Computed properties of BaMoW2Se3 (P21/m)

BaMoW2Se3 was modelled from BaMo3Se3 (P63/m) by replacing 66.7% of the Mo by W in an ordered pattern.

How was it computed?
Structure relaxed by r2SCAN in the program VASP. Also run on that structure: the hybrid HSE06 (VASP). Relaxed separately: PBEsol (GPAW).

Computing times, on virtual CPUs of a shared Intel Xeon server
Method | k-points | One run
r2SCAN (VASP) | 4×4×7 | not given
r2SCAN (GPAW) | 4×4×7 | 5.8 min on 8 CPUs
PBEsol (GPAW) | 4×4×7 | 3.3 min on 6 CPUs
TPSS (VASP) | 4×4×7 | not given
HSE06 (VASP) | 4×4×8 | not given
One run is the wall time to compute the 14-atom cell from scratch, at fixed geometry with those k-points, plus any analysis of its bands, orbitals and charges, which differs between methods. HSE06 (VASP) takes its exact exchange from every second k-point along each axis.

HSE06 tends to make a metal's bands too wide and its moments too large, so a GGA is often nearer to measurement. The density of states is a broadened average over interpolated bands, and can be 20% or more from the value at the Fermi level itself.

What does the calculation predict?
Property | Method and value
Formation energy (eV/atom) | r2SCAN gives −0.807, PBEsol gives −0.708
Volume per atom (Å³) | r2SCAN gives 22.83, PBEsol gives 21.85
Density of states within 0.4 eV of E_F (states/eV per atom) | r2SCAN gives 0.39, HSE06 gives 0.25, PBEsol gives 0.41

It has no band gap in r2SCAN, and the states at the Fermi level are mainly W d and Mo d. It has none in HSE06 either.

What is known of its stability?
At 0 K, the machine-learned potential PET-MAD-S 1.6 finds no imaginary vibration in a supercell of 56 atoms.

Where are the atoms?
The crystal is monoclinic (P21/m). Its primitive cell in POSCAR format:
BaMoW2Se3
1.0
9.0801 -0.0003 0
-4.5403 7.8391 0
0 0 4.49
Se Mo W Ba
6 2 4 2
Direct
0.3746 0.3009 0.25
0.6254 0.6991 0.75
0.0735 0.3759 0.75
0.9265 0.6241 0.25
0.6982 0.0714 0.25
0.3018 0.9286 0.75
0.0369 0.1865 0.25
0.9631 0.8135 0.75
0.8538 0.037 0.75
0.1462 0.963 0.25
0.8172 0.8521 0.25
0.1828 0.1479 0.75
0.3346 0.6689 0.25
0.6654 0.3311 0.75